Relaxed structures: AlBSb2

In AlBSb2, every Al atom was replaced by Sc or In. Each began in the structure of AlBSb2, and the atoms and the lattice relaxed within its symmetry.

ScBSb2 (Pmma), held on the lattice of AlBSb2, relaxed in rev-vdW-DF2 (VASP):
{"group": "Pmma", "cell": {"a": 7.042, "b": 4.033, "c": 7.273}, "sites": [["B", "2e", 0.25, 0, 0.9394], ["Sb", "2e", 0.25, 0, 0.6498], ["Sb", "2f", 0.25, 0.5, 0.0566], ["Sc", "2f", 0.25, 0.5, 0.4168]]}
